Relaxed structures: Cd5S4Se

Films of Cd5S4Se with (100) faces were cut to different thicknesses. Each has the bulk's composition, and bare surfaces. Indices refer to the conventional cell of the ordered crystal (Imm2). On the cubic axes of the simpler crystal in which S and Se aren't told apart, (100) is of the type {110}. The in-plane lattice was held at the bulk's, and all atoms relaxed.

Cd5S4Se (Imm2), relaxed in PBEsol (VASP):
{"group": "Imm2", "cell": {"a": 4.16, "b": 20.812, "c": 5.879}, "sites": [["Cd", "2a", 0, 0, 0.0191], ["Cd", "4d", 0, 0.1998, 0.9948], ["Cd", "4d", 0, 0.3959, 0.9959], ["S", "4d", 0, 0.1022, 0.2508], ["S", "4d", 0, 0.2981, 0.2497], ["Se", "2b", 0, 0.5, 0.2486]]}

The (100) surface of Cd5S4Se (Imm2), 4.2 Å film, relaxed in PBEsol (VASP):
20
Lattice="5.8786 0 0 0 20.8119 0 0 0 15.0803" pbc="T T F"
Se 1.684 0 6.029
S 1.691 4.216 6.307
S 1.691 16.596 6.307
S 1.684 8.346 6.445
S 1.684 12.466 6.445
Cd 2.731 2.114 7.082
Cd 2.731 18.698 7.082
Cd 2.723 6.255 7.242
Cd 2.723 14.557 7.242
Cd 2.7 10.406 7.356
Cd 5.64 0 7.724
Cd 5.663 4.151 7.839
Cd 5.663 16.661 7.839
Cd 5.67 8.292 7.998
Cd 5.67 12.52 7.998
S 4.624 2.06 8.636
S 4.624 18.752 8.636
S 4.631 6.19 8.774
S 4.631 14.622 8.774
Se 4.624 10.406 9.051

The (100) surface of Cd5S4Se (Imm2), 6.2 Å film, relaxed in PBEsol (VASP):
30
Lattice="5.8786 0 0 0 20.8119 0 0 0 17.1605" pbc="T T F"
Se 1.467 0 6.245
S 1.514 4.183 6.39
S 1.476 8.29 6.366
S 1.476 12.521 6.366
S 1.514 16.629 6.39
Cd 2.749 2.123 6.901
Cd 2.73 6.252 6.904
Cd 2.614 10.406 6.857
Cd 2.73 14.559 6.904
Cd 2.749 18.689 6.901
Cd 0.211 0 8.58
S 4.601 2.089 8.58
Cd 0.233 4.156 8.58
S 4.587 6.213 8.58
Cd 0.238 8.253 8.58
Se 4.57 10.406 8.58
Cd 0.238 12.559 8.58
S 4.587 14.599 8.58
Cd 0.233 16.656 8.58
S 4.601 18.722 8.58
Cd 2.749 2.123 10.26
Cd 2.73 6.252 10.257
Cd 2.614 10.406 10.304
Cd 2.73 14.559 10.257
Cd 2.749 18.689 10.26
S 1.514 4.183 10.77
S 1.476 8.29 10.795
S 1.476 12.521 10.795
S 1.514 16.629 10.77
Se 1.467 0 10.915

The (100) surface of Cd5S4Se (Imm2), 8.3 Å film, relaxed in PBEsol (VASP):
40
Lattice="5.8786 0 0 0 20.8119 0 0 0 19.2408" pbc="T T F"
Se 1.49 0 6.14
S 1.528 4.199 6.349
S 1.528 16.613 6.349
S 1.509 8.293 6.352
S 1.509 12.519 6.352
Cd 2.666 2.118 7.008
Cd 2.584 10.406 7
Cd 2.666 18.693 7.008
Cd 2.689 6.252 7.052
Cd 2.689 14.56 7.052
Cd 0.048 0 8.317
Cd 0.12 4.158 8.406
Cd 0.146 8.258 8.442
Cd 0.146 12.554 8.442
Cd 0.12 16.654 8.406
S 4.528 2.099 8.643
S 4.528 18.713 8.643
S 4.537 6.219 8.698
Se 4.52 10.406 8.715
S 4.537 14.593 8.698
Se 1.581 0 10.526
S 1.598 4.187 10.542
S 1.598 16.624 10.542
S 1.589 8.307 10.598
S 1.589 12.505 10.598
Cd 3.086 2.148 10.799
Cd 3.059 6.248 10.835
Cd 3.059 14.563 10.835
Cd 3.086 18.664 10.799
Cd 2.987 10.406 10.924
Cd 5.523 0 12.24
Cd 5.629 4.154 12.189
Cd 5.605 8.288 12.233
Cd 5.605 12.524 12.233
Cd 5.629 16.657 12.189
S 4.448 2.113 12.889
S 4.467 6.207 12.892
S 4.467 14.605 12.892
S 4.448 18.699 12.889
Se 4.43 10.406 13.101
